Relaxed structures: CdSnCl6

Films of CdSnCl6 were cut with (10-10) or (11-20) faces. Each has the bulk's composition, and bare surfaces. The in-plane lattice was held at the bulk's, and all atoms relaxed.

The (10-10) surface of CdSnCl6 (R-3), 9.0 Å film, relaxed in HSE06 (VASP):
40
Lattice="17.3936 0 0 0 6.3819 0 0 0 20.4055" pbc="T T F"
Cl 10.474 4.205 4.878
Cl 3.678 3.379 5.195
Cl 15.747 5.366 6.295
Cl 12.977 0.967 6.411
Cl 4.899 0.291 6.485
Cl 1.462 0.505 6.509
Cd 11.713 3.158 6.527
Sn 3.037 2.085 6.962
Cl 1.454 3.701 7.982
Sn 14.589 6.344 8.056
Cl 15.895 1.994 8.181
Cl 13.076 4.397 8.282
Cl 9.914 2.123 8.411
Cl 7.234 4.224 8.481
Cd 5.742 0.014 8.8
Cl 4.317 2.381 8.909
Cl 13.228 1.024 9.887
Cl 15.987 5.374 9.885
Cl 10.068 5.219 9.968
Cd 0 3.191 10.203
Sn 8.697 3.191 10.203
Cl 7.326 1.163 10.438
Cl 1.406 1.007 10.521
Cl 4.166 5.358 10.518
Cl 13.077 4.001 11.496
Cd 11.652 6.368 11.605
Cl 10.159 2.158 11.925
Cl 7.48 4.259 11.995
Cl 4.317 1.985 12.124
Cl 1.499 4.388 12.224
Sn 2.805 0.038 12.35
Cl 15.94 2.681 12.423
Sn 14.356 4.297 13.443
Cd 5.681 3.224 13.879
Cl 15.932 5.877 13.896
Cl 12.495 6.091 13.92
Cl 4.417 5.415 13.994
Cl 1.647 1.015 14.111
Cl 13.715 3.003 15.21
Cl 6.919 2.177 15.528

The (10-10) surface of CdSnCl6 (R-3), 9.0 Å film, relaxed in PBEsol (GPAW):
40
Lattice="17.1852 0 0 0 6.2599 0 0 0 20.4055" pbc="T T F"
Cl 10.335 4.128 4.952
Cl 3.609 3.281 5.202
Cl 15.599 5.228 6.345
Cl 12.824 0.947 6.415
Cl 4.76 0.173 6.526
Cl 1.316 0.481 6.558
Cd 11.538 3.095 6.612
Sn 2.97 2.003 6.996
Cl 1.457 3.679 8.045
Sn 14.421 6.235 8.09
Cl 15.733 2.02 8.198
Cl 12.916 4.275 8.342
Cl 9.818 2.032 8.413
Cl 7.145 4.152 8.454
Cd 5.645 0.005 8.827
Cl 4.308 2.326 8.927
Cl 13.049 1.084 9.885
Cl 9.952 5.162 9.942
Cl 15.785 5.3 9.961
Cd 0 3.13 10.203
Sn 8.593 3.13 10.203
Cl 1.401 0.96 10.445
Cl 7.233 1.098 10.464
Cl 4.136 5.176 10.52
Cl 12.878 3.934 11.479
Cd 11.54 6.255 11.579
Cl 10.041 2.108 11.952
Cl 7.367 4.228 11.993
Cl 4.269 1.985 12.064
Cl 1.452 4.24 12.207
Sn 2.764 0.025 12.315
Cl 15.729 2.581 12.36
Sn 14.215 4.257 13.409
Cd 5.648 3.165 13.793
Cl 15.869 5.779 13.848
Cl 12.425 6.087 13.879
Cl 4.361 5.313 13.991
Cl 1.586 1.032 14.061
Cl 13.576 2.979 15.203
Cl 6.851 2.132 15.453

The (10-10) surface of CdSnCl6 (R-3), 9.0 Å film, relaxed in r2SCAN (VASP):
40
Lattice="17.3723 0 0 0 6.3121 0 0 0 20.4055" pbc="T T F"
Cl 10.408 4.235 5.002
Cl 3.632 3.326 5.171
Cl 12.972 0.955 6.42
Cl 15.756 5.276 6.354
Cl 4.81 0.207 6.472
Cl 1.371 0.514 6.545
Cd 11.659 3.117 6.599
Sn 3.01 2.05 6.968
Cl 1.486 3.712 8.025
Sn 14.574 6.283 8.094
Cl 15.888 2.015 8.196
Cl 13.072 4.322 8.332
Cl 9.926 2.043 8.435
Cl 7.253 4.183 8.438
Cd 5.724 6.311 8.781
Cl 4.365 2.362 8.879
Cl 13.19 1.061 9.896
Cl 10.072 5.173 9.958
Cl 15.948 5.345 9.959
Cd 0 3.156 10.203
Sn 8.686 3.156 10.203
Cl 1.424 0.967 10.446
Cl 7.3 1.139 10.447
Cl 4.182 5.251 10.509
Cl 13.007 3.95 11.526
Cd 11.648 0.001 11.624
Cl 10.12 2.129 11.967
Cl 7.446 4.269 11.971
Cl 4.3 1.99 12.073
Cl 1.485 4.297 12.209
Sn 2.799 0.029 12.312
Cl 15.887 2.6 12.38
Sn 14.363 4.262 13.438
Cd 5.713 3.195 13.806
Cl 16.002 5.798 13.861
Cl 12.562 6.105 13.933
Cl 4.4 5.357 13.986
Cl 1.616 1.036 14.051
Cl 13.74 2.986 15.234
Cl 6.964 2.077 15.404

The (11-20) surface of CdSnCl6 (R-3), 9.4 Å film, relaxed in HSE06 (VASP):
24
Lattice="9.3765 0.0335 0 -0.7137 6.8324 0 0 0 21.4807" pbc="T T F"
Cl 3.661 2.154 5.825
Cl 0.708 4.512 5.921
Cl 6.92 3.341 6.522
Sn 8.989 3.474 7.632
Cd 3.935 3.423 7.753
Cl 8.815 1.15 8.245
Cl 4.678 5.753 8.622
Cl 1.653 3.523 9.018
Cl 7.961 4.705 9.442
Cl 5.255 2.144 9.736
Cl 2.433 0.148 9.779
Cd 0 0 10.74
Sn 4.688 0.017 10.74
Cl 3.408 4.722 11.745
Cl 6.23 6.718 11.702
Cl 0.702 2.161 12.038
Cl 7.01 3.343 12.463
Cl 3.985 1.113 12.858
Cl -0.152 5.716 13.236
Cd 4.728 3.443 13.728
Sn -0.326 3.392 13.848
Cl 1.743 3.525 14.959
Cl 7.955 2.354 15.559
Cl 5.002 4.711 15.656

The (11-20) surface of CdSnCl6 (R-3), 9.4 Å film, relaxed in PBEsol (GPAW):
24
Lattice="9.223 0.0005 0 -0.7258 6.7342 0 0 0 21.4807" pbc="T T F"
Cl 3.517 2.177 5.832
Cl 0.588 4.483 5.931
Cl 6.694 3.21 6.632
Sn 8.825 3.374 7.693
Cd 3.989 3.342 7.775
Cl 8.639 1.027 8.295
Cl 4.635 5.681 8.612
Cl 1.673 3.468 9.004
Cl 7.801 4.549 9.55
Cl 2.379 0.144 9.727
Cl 5.203 2.159 9.778
Cd 0 0 10.74
Sn 4.611 0 10.74
Cl 3.294 4.576 11.703
Cl 6.118 6.591 11.754
Cl 0.696 2.185 11.931
Cl 6.825 3.267 12.476
Cl 3.862 1.054 12.869
Cl -0.142 5.708 13.186
Cd 4.508 3.393 13.706
Sn -0.328 3.361 13.788
Cl 1.804 3.524 14.848
Cl 7.909 2.251 15.55
Cl 4.98 4.558 15.649

The (11-20) surface of CdSnCl6 (R-3), 9.4 Å film, relaxed in r2SCAN (VASP):
24
Lattice="9.3089 -0.011 0 -0.7409 6.8018 0 0 0 21.4807" pbc="T T F"
Cl 3.387 2.003 5.942
Cl 0.533 4.565 5.918
Cl 6.747 3.282 6.613
Cd 4.067 3.346 7.731
Sn 8.901 3.411 7.68
Cl 8.694 1.071 8.263
Cl 4.658 5.729 8.612
Cl 1.669 3.516 8.961
Cl 7.876 4.585 9.534
Cl 2.413 0.155 9.736
Cl 5.252 2.152 9.79
Cd 0 0 10.74
Sn 4.654 -0.005 10.74
Cl 3.316 4.639 11.691
Cl 6.155 6.636 11.744
Cl 0.692 2.206 11.947
Cl 6.899 3.275 12.52
Cl 3.91 1.062 12.869
Cl -0.126 5.72 13.218
Cd 4.502 3.445 13.75
Sn -0.333 3.38 13.801
Cl 1.821 3.509 14.868
Cl 5.181 4.788 15.539
Cl 8.035 2.226 15.563
